Relaxed structures: LaRhGe3

Biaxial strain was applied to LaRhGe3 in the (001) plane. Positive strain is tensile. Indices refer to the conventional cell of the ordered crystal (I4mm). The atoms and the rest of the lattice relaxed, so that the only stress is the imposed one.

LaRhGe3 (I4mm), -1% biaxial strain in the (001) plane, relaxed in r2SCAN (VASP):
{"group": "I4mm", "cell": {"a": 4.392, "c": 10.164}, "sites": [["Ge", "2a", 0, 0, 0.9991], ["Ge", "4b", 0, 0.5, 0.1579], ["La", "2a", 0, 0, 0.4213], ["Rh", "2a", 0, 0, 0.762]]}

LaRhGe3 (I4mm), -1% biaxial strain in the (001) plane, relaxed in PBE (GPAW):
{"group": "I4mm", "cell": {"a": 4.417, "c": 10.259}, "sites": [["Ge", "2a", 0, 0, 0.9983], ["Ge", "4b", 0, 0.5, 0.1579], ["La", "2a", 0, 0, 0.4218], ["Rh", "2a", 0, 0, 0.7623]]}

LaRhGe3 (I4mm), +1% biaxial strain in the (001) plane, relaxed in r2SCAN (VASP):
{"group": "I4mm", "cell": {"a": 4.481, "c": 9.989}, "sites": [["Ge", "2a", 0, 0, 0.001], ["Ge", "4b", 0, 0.5, 0.1587], ["La", "2a", 0, 0, 0.4199], ["Rh", "2a", 0, 0, 0.7599]]}

LaRhGe3 (I4mm), +1% biaxial strain in the (001) plane, relaxed in PBE (GPAW):
{"group": "I4mm", "cell": {"a": 4.506, "c": 10.075}, "sites": [["Ge", "2a", 0, 0, 0.0004], ["Ge", "4b", 0, 0.5, 0.1588], ["La", "2a", 0, 0, 0.4201], ["Rh", "2a", 0, 0, 0.7601]]}

LaRhGe3 (I4mm), +2% biaxial strain in the (001) plane, relaxed in r2SCAN (VASP):
{"group": "I4mm", "cell": {"a": 4.526, "c": 9.901}, "sites": [["Ge", "2a", 0, 0, 0.0022], ["Ge", "4b", 0, 0.5, 0.1591], ["La", "2a", 0, 0, 0.419], ["Rh", "2a", 0, 0, 0.7589]]}

LaRhGe3 (I4mm), +2% biaxial strain in the (001) plane, relaxed in PBE (GPAW):
{"group": "I4mm", "cell": {"a": 4.551, "c": 9.984}, "sites": [["Ge", "2a", 0, 0, 0.0017], ["Ge", "4b", 0, 0.5, 0.1591], ["La", "2a", 0, 0, 0.4191], ["Rh", "2a", 0, 0, 0.7591]]}

LaRhGe3 (I4mm), +2% biaxial strain in the (001) plane, other dimensions held, relaxed in r2SCAN (VASP):
{"group": "I4mm", "cell": {"a": 4.526, "c": 10.078}, "sites": [["Ge", "2a", 0, 0, 0.9997], ["Ge", "4b", 0, 0.5, 0.1592], ["La", "2a", 0, 0, 0.4212], ["Rh", "2a", 0, 0, 0.7589]]}

LaRhGe3 (I4mm), +2% biaxial strain in the (001) plane, other dimensions held, relaxed in PBE (GPAW):
{"group": "I4mm", "cell": {"a": 4.551, "c": 10.167}, "sites": [["Ge", "2a", 0, 0, 0.9992], ["Ge", "4b", 0, 0.5, 0.1592], ["La", "2a", 0, 0, 0.4213], ["Rh", "2a", 0, 0, 0.7592]]}
